Crystal record: Ca4Ta2O9 (P63/m)

This crystal was built from Ba4Ta2O9 (P63/m) by replacing Ba by Ca.

The geometry is from r2SCAN (our DFT code, 500 eV cutoff) under symmetry constraints. Single-point runs followed with the hybrid HSE06 (VASP). Values from PBEsol (our DFT code) and the machine-learned potential SevenNet-l3i5 follow a separate relaxation.

Computing times, on virtual CPUs of a shared AMD EPYC server
Method | k-points | One run
r2SCAN (our DFT code) | 5×5×2 | 89 s on 1 CPU
PBEsol (our DFT code) | 5×5×2 | 49 s on 1 CPU
r2SCAN+D3(BJ)-ATM (our DFT code) | 5×5×2 | 45 s on 1 CPU
HSE06 (VASP) | 3×3×1 | not given
r2SCAN50 (our DFT code) | 3×3×1 | 1.7 min on 2 CPUs
SevenNet-l3i5 | n/a | under 1 s on 1 CPU
One run is the wall time to compute the 30-atom cell from scratch, at fixed geometry with those k-points, plus any analysis of its bands, orbitals and charges, which differs between methods.

data_Ca4Ta2O9
_symmetry_space_group_name_H-M 'P63/m'
_symmetry_Int_Tables_number 176
_cell_length_a 5.655
_cell_length_b 5.655
_cell_length_c 15.022
_cell_angle_alpha 90
_cell_angle_beta 90
_cell_angle_gamma 120
loop_
_atom_site_label
_atom_site_fract_x
_atom_site_fract_y
_atom_site_fract_z
O1 0.428 0.0329 0.25
O2 0.3437 0.2867 0.098
Ca1 0 0 0.25
Ca2 0 0 0
Ca3 0.3333 0.6667 0.1424
Ta1 0.6667 0.3333 0.1499

Ta has 6 O at 1.88 to 2.16 Å.

Property | r2SCAN | HSE06 | PBEsol | SevenNet-l3i5
Band gap (eV) | 5.07 | 6.13 | 4.51 | n/a
Formation energy (eV/atom) | −3.308 | n/a | −3.114 | −3.054
Volume per atom (Å³) | 13.87 | n/a | 13.70 | 14.31
Bulk modulus (GPa) | n/a | n/a | 107 | 98
Harmonic-mean electron mass (m_e) | 1.460 | n/a | 1.269 | n/a
Harmonic-mean hole mass (m_e) | 2.99 | n/a | 2.86 | n/a
Mean electronic permittivity | 3.51 | n/a | 3.79 | n/a
Shear modulus (GPa) | n/a | n/a | 51 | 46

In r2SCAN the gap is indirect; the valence edge is mainly O p. r2SCAN50 typically makes a semiconductor's gap 2.2 eV too wide. The hybrid r2SCAN50 in our DFT code disagrees on the band gap, giving 9.54 eV.

At 0 K, r2SCAN finds it unstable, with imaginary vibration at the zone centre (down to 78i cm⁻¹).